Relaxed structures: MoP

In MoP, one P atom in 18 was replaced by C, S or Te. All runs used one cell of 36 atoms, in which the atoms and the lattice relaxed.

C substituting for P in MoP (P3m1), 1 in 18, relaxed in r2SCAN (VASP):
{"group": "R3m", "cell": {"a": 9.659, "c": 19.003}, "sites": [["C", "3a", 0, 0, 0.9731], ["Mo", "9b", 0.1056, 0.2112, 0.0535], ["Mo", "9b", 0.1061, 0.2122, 0.8911], ["Mo", "9b", 0.1101, 0.5551, 0.0554], ["Mo", "9b", 0.1109, 0.2219, 0.722], ["Mo", "9b", 0.111, 0.5555, 0.2219], ["Mo", "9b", 0.1111, 0.5555, 0.8891], ["P", "3a", 0, 0, 0.1402], ["P", "3a", 0, 0, 0.3062], ["P", "3a", 0, 0, 0.4712], ["P", "3a", 0, 0, 0.6382], ["P", "3a", 0, 0, 0.8055], ["P", "18c", 0.0025, 0.3344, 0.8055], ["P", "18c", 0.0027, 0.3355, 0.6389]]}

C substituting for P in MoP (P3m1), 1 in 18, relaxed in PBE (VASP):
{"group": "R3m", "cell": {"a": 9.675, "c": 19.077}, "sites": [["C", "3a", 0, 0, 0.973], ["Mo", "9b", 0.1054, 0.2108, 0.0534], ["Mo", "9b", 0.1059, 0.2117, 0.8912], ["Mo", "9b", 0.1101, 0.555, 0.0555], ["Mo", "9b", 0.1109, 0.5554, 0.2218], ["Mo", "9b", 0.1109, 0.2219, 0.722], ["Mo", "9b", 0.1111, 0.5555, 0.8892], ["P", "3a", 0, 0, 0.1404], ["P", "3a", 0, 0, 0.3062], ["P", "3a", 0, 0, 0.4712], ["P", "3a", 0, 0, 0.6381], ["P", "3a", 0, 0, 0.8053], ["P", "18c", 0.0026, 0.3356, 0.6389], ["P", "18c", 0.0027, 0.3345, 0.8056]]}

S substituting for P in MoP (P3m1), 1 in 18, relaxed in PBE (VASP):
{"group": "R3m", "cell": {"a": 9.733, "c": 19.146}, "sites": [["Mo", "9b", 0.111, 0.222, 0.2221], ["Mo", "9b", 0.111, 0.5555, 0.5557], ["Mo", "9b", 0.111, 0.5555, 0.389], ["Mo", "9b", 0.111, 0.2221, 0.3889], ["Mo", "9b", 0.111, 0.5555, 0.2222], ["Mo", "9b", 0.1111, 0.2222, 0.0554], ["P", "3a", 0, 0, 0.1389], ["P", "3a", 0, 0, 0.3056], ["P", "3a", 0, 0, 0.4724], ["P", "3a", 0, 0, 0.6389], ["P", "3a", 0, 0, 0.8054], ["P", "18c", 0, 0.3332, 0.1389], ["P", "18c", 0.0011, 0.3336, 0.3056], ["S", "3a", 0, 0, 0.9722]]}

Te substituting for P in MoP (P3m1), 1 in 18, relaxed in r2SCAN (VASP):
{"group": "R3m", "cell": {"a": 9.789, "c": 19.198}, "sites": [["Mo", "9b", 0.0954, 0.5477, 0.7245], ["Mo", "9b", 0.0967, 0.5483, 0.553], ["Mo", "9b", 0.1102, 0.5551, 0.3889], ["Mo", "9b", 0.1103, 0.5552, 0.2227], ["Mo", "9b", 0.1104, 0.2208, 0.3892], ["Mo", "9b", 0.1111, 0.2221, 0.2218], ["P", "3a", 0, 0, 0.1362], ["P", "3a", 0, 0, 0.3045], ["P", "3a", 0, 0, 0.4743], ["P", "3a", 0, 0, 0.6398], ["P", "3a", 0, 0, 0.8061], ["P", "18c", 0.0007, 0.3378, 0.9722], ["P", "18c", 0.0013, 0.3317, 0.4722], ["Te", "3a", 0, 0, 0.9724]]}
